Relaxed structures: In2PAs

Biaxial strain was applied to In2PAs in the (10-10) plane. Positive strain is tensile. Indices refer to the conventional cell of the ordered crystal (R3m). On the cubic axes of the simpler crystal in which P and As aren't told apart, (10-10) is of the type {211}. The atoms and the rest of the lattice relaxed, so that the only stress is the imposed one.

In2PAs (R3m), relaxed in PBEsol+D3(BJ) (GPAW):
{"group": "R3m", "cell": {"a": 4.181, "c": 20.499}, "sites": [["As", "3a", 0, 0, 0.8755], ["In", "3a", 0, 0, 0.0024], ["In", "3a", 0, 0, 0.4975], ["P", "3a", 0, 0, 0.3746]]}

In2PAs (R3m), -1.5% biaxial strain in the (10-10) plane, relaxed in r2SCAN (VASP):
{"group": "Cm", "cell": {"a": 7.439, "b": 4.183, "c": 7.294, "beta": 110.44}, "sites": [["As", "2a", 0.3739, 0.5, 0.625], ["In", "2a", 0.0037, 0, 0.008], ["In", "2a", 0.4992, 0, 0.4941], ["P", "2a", 0.3733, 0, 0.1229]]}

In2PAs (R3m), -1.5% biaxial strain in the (10-10) plane, relaxed in PBEsol (VASP):
{"group": "Cm", "cell": {"a": 7.414, "b": 4.167, "c": 7.267, "beta": 110.44}, "sites": [["As", "2a", 0.3739, 0.5, 0.6252], ["In", "2a", 0.0038, 0, 0.0084], ["In", "2a", 0.4992, 0, 0.4938], ["P", "2a", 0.3731, 0, 0.1226]]}

In2PAs (R3m), +1.5% biaxial strain in the (10-10) plane, relaxed in r2SCAN (VASP):
{"group": "Cm", "cell": {"a": 7.276, "b": 4.31, "c": 7.428, "beta": 108.53}, "sites": [["As", "2a", 0.1234, 0, 0.3732], ["In", "2a", 0.0037, 0.5, 0.5079], ["In", "2a", 0.499, 0.5, 0.9943], ["P", "2a", 0.1239, 0.5, 0.8747]]}

In2PAs (R3m), +1.5% biaxial strain in the (10-10) plane, relaxed in PBEsol (VASP):
{"group": "Cm", "cell": {"a": 7.245, "b": 4.294, "c": 7.399, "beta": 108.5}, "sites": [["As", "2a", 0.1232, 0, 0.3729], ["In", "2a", 0.004, 0.5, 0.5084], ["In", "2a", 0.499, 0.5, 0.9939], ["P", "2a", 0.1239, 0.5, 0.8748]]}

In2PAs (R3m), +3% biaxial strain in the (10-10) plane, relaxed in r2SCAN (VASP):
{"group": "Cm", "cell": {"a": 7.203, "b": 4.374, "c": 7.499, "beta": 107.65}, "sites": [["As", "2a", 0.1221, 0, 0.3726], ["In", "2a", 0.0001, 0, 0.9951], ["In", "2a", 0.005, 0.5, 0.5086], ["P", "2a", 0.1228, 0.5, 0.8738]]}

In2PAs (R3m), +3% biaxial strain in the (10-10) plane, relaxed in PBEsol (VASP):
{"group": "Cm", "cell": {"a": 7.167, "b": 4.358, "c": 7.468, "beta": 107.55}, "sites": [["As", "2a", 0.122, 0, 0.3723], ["In", "2a", 0, 0, 0.9948], ["In", "2a", 0.0054, 0.5, 0.5091], ["P", "2a", 0.1226, 0.5, 0.8738]]}

In2PAs (R3m), +3% biaxial strain in the (10-10) plane, relaxed in PBEsol+D3(BJ) (GPAW):
{"group": "Cm", "cell": {"a": 7.072, "b": 4.307, "c": 7.377, "beta": 107.46}, "sites": [["As", "2a", 0.1216, 0, 0.3717], ["In", "2a", 0.0004, 0, 0.995], ["In", "2a", 0.0057, 0.5, 0.5094], ["P", "2a", 0.1223, 0.5, 0.8738]]}

In2PAs (R3m), +3% biaxial strain in the (10-10) plane, other dimensions held, relaxed in r2SCAN (VASP):
{"group": "Cm", "cell": {"a": 7.355, "b": 4.374, "c": 7.556, "beta": 108.93}, "sites": [["As", "2a", 0.1228, 0, 0.3735], ["In", "2a", 0.0039, 0.5, 0.5078], ["In", "2a", 0.4996, 0.5, 0.9944], ["P", "2a", 0.1237, 0.5, 0.8743]]}

In2PAs (R3m), +3% biaxial strain in the (10-10) plane, other dimensions held, relaxed in PBEsol (VASP):
{"group": "Cm", "cell": {"a": 7.328, "b": 4.358, "c": 7.528, "beta": 108.93}, "sites": [["As", "2a", 0.1227, 0, 0.3733], ["In", "2a", 0.0042, 0.5, 0.5082], ["In", "2a", 0.4995, 0.5, 0.994], ["P", "2a", 0.1236, 0.5, 0.8744]]}
